Crystal record: Hg2Cd2S2TeSe (R3m)

Hg2Cd2S2TeSe was built from MgCdSTe (R3m; itself made from CdTe by substitution) by replacing Mg by Hg, then making a 1 + 1 superlattice of Te and Se (0001) planes.

Method
r2SCAN: meta-GGA DFT (VASP), gave the structure
PBEsol: plane-wave DFT (VASP), relaxed for itself
MACE-MPA-0: machine-learned potential, relaxed for itself

Computing times, on virtual CPUs of a shared Intel Xeon server
Method | k-points | One run
r2SCAN (VASP) | 7×7×7 | 4.7 min on 2 CPUs
PBEsol (VASP) | 7×7×7 | 3.4 min on 1 CPU
MACE-MPA-0 | n/a | under 1 s on 1 CPU
One run is the wall time to compute the 8-atom cell from scratch, at fixed geometry with those k-points, plus any analysis of its bands, orbitals and charges, which differs between methods.

The formation energy's elemental references include the S8 molecule.

Structure
The crystal is trigonal (R3m). Its primitive cell in POSCAR format:
Hg2Cd2S2TeSe
1.0
4.3404 0 0
-2.1702 3.7589 0
0 2.5059 14.2018
Hg S Cd Se Te
2 2 2 1 1
Direct
0.5001 0.0002 0.4997
0.2451 0.4903 0.2646
0.0656 0.1313 0.8031
0.5603 0.1207 0.319
0.0061 0.0123 0.9816
0.7493 0.4986 0.7521
0.8117 0.6234 0.5649
0.3117 0.6234 0.0649

Stability
At 0 K, MACE-MPA-0 finds no imaginary vibration in a supercell of 32 atoms.

Properties
Property | Method and value
Formation energy (eV/atom) | r2SCAN gives −0.424, PBEsol gives −0.320, MACE-MPA-0 gives −0.350
Volume per atom (Å³) | r2SCAN gives 28.96, PBEsol gives 28.21, MACE-MPA-0 gives 30.24
Bulk modulus (GPa) | MACE-MPA-0 gives 40

It has no band gap in r2SCAN.